Monoclinic Mg2CdZnSe4 from first principles

Mg2CdZnSe4 was modelled from Mg2CdZnO4 (Cm; itself made from ZnO by substitution) by replacing O by Se.

Method
The DFT code relaxed the cell in PBE, with the DFT code's soft PAW datasets, plane waves to 420 eV, Gaussian smearing of 0.02 eV. That geometry also served for the hybrid r2SCANh. A copy was also relaxed with the machine-learned potential MACE-MPA-0.

Computing times, on virtual CPUs of a shared Intel Xeon (Granite Rapids) server
Method | k-points | One run
PBE | 7×7×4 | 3.8 min on 1 CPU
r2SCAN+D4 | 7×7×4 | 3.8 min on 1 CPU
r2SCANh | 4×4×3 | 9.2 min on 2 CPUs
MACE-MPA-0 | n/a | under 1 s on 1 CPU
One run is the wall time to compute the 8-atom cell from scratch, at fixed geometry with those k-points, plus any analysis of its bands, orbitals and charges, which differs between methods.

Structure
{"space_group": "Cm (No. 8)", "abc_angstrom": [15.606, 4.23, 7.325], "angles": [90, 117.7, 90], "sites": [["Se", "2a", 0.0659, 0, 0.7368], ["Se", "2a", 0.8012, 0, 0.1254], ["Se", "2a", 0.5652, 0, 0.2267], ["Se", "2a", 0.3125, 0, 0.655], ["Mg", "2a", 0.7514, 0, 0.4222], ["Mg", "2a", 0.5016, 0, 0.8356], ["Zn", "2a", 0.2473, 0, 0.9103], ["Cd", "2a", 0.9944, 0, 0.3274]]}

Stability
At 0 K, MACE-MPA-0 finds no imaginary vibration in a supercell of 64 atoms.

Properties
Property | Method and value
Band gap (eV) | PBE gives 1.52, r2SCANh gives 2.63
Formation energy (eV/atom) | PBE gives −0.949, MACE-MPA-0 gives −0.956
Volume per atom (Å³) | PBE gives 26.75, MACE-MPA-0 gives 27.05
Bulk modulus (GPa) | MACE-MPA-0 gives 46
Harmonic-mean electron mass (m_e) | PBE gives 0.141
Harmonic-mean hole mass (m_e) | PBE gives 0.43

In PBE the gap is direct; the valence edge is mainly Se p.